Relaxed structures: B4N3P

In B4N3P, every P atom was replaced by As or Sb. Each began in the structure of B4N3P, and the atoms and the lattice relaxed within its symmetry.

B4N3As (Pmm2), unstable to distortion according to a learned potential, relaxed in PBE+D3(BJ):
{"group": "Pmm2", "cell": {"a": 2.716, "b": 6.637, "c": 4.822}, "sites": [["As", "1a", 0, 0, 0.1742], ["B", "1a", 0, 0, 0.5482], ["B", "1b", 0, 0.5, 0.1704], ["B", "1c", 0.5, 0, 0.944], ["B", "1d", 0.5, 0.5, 0.6685], ["N", "1b", 0, 0.5, 0.8331], ["N", "1c", 0.5, 0, 0.6595], ["N", "1d", 0.5, 0.5, 0.3355]]}

B4N3Sb (Pmm2), unstable to distortion according to a learned potential, relaxed in PBE+D3(BJ):
{"group": "Pmm2", "cell": {"a": 2.659, "b": 6.537, "c": 6.141}, "sites": [["B", "1a", 0, 0, 0.4984], ["B", "1b", 0, 0.5, 0.3197], ["B", "1c", 0.5, 0, 0.8378], ["B", "1d", 0.5, 0.5, 0.8102], ["N", "1b", 0, 0.5, 0.8092], ["N", "1c", 0.5, 0, 0.6032], ["N", "1d", 0.5, 0.5, 0.3215], ["Sb", "1a", 0, 0, 0.1334]]}

B4N3As (Pmm2), held on the lattice of B4N3P, relaxed in PBE+D3(BJ):
{"group": "Pmm2", "cell": {"a": 2.672, "b": 6.611, "c": 4.727}, "sites": [["As", "1a", 0, 0, 0.1748], ["B", "1a", 0, 0, 0.5486], ["B", "1b", 0, 0.5, 0.17], ["B", "1c", 0.5, 0, 0.9433], ["B", "1d", 0.5, 0.5, 0.6686], ["N", "1b", 0, 0.5, 0.8343], ["N", "1c", 0.5, 0, 0.6575], ["N", "1d", 0.5, 0.5, 0.3362]]}
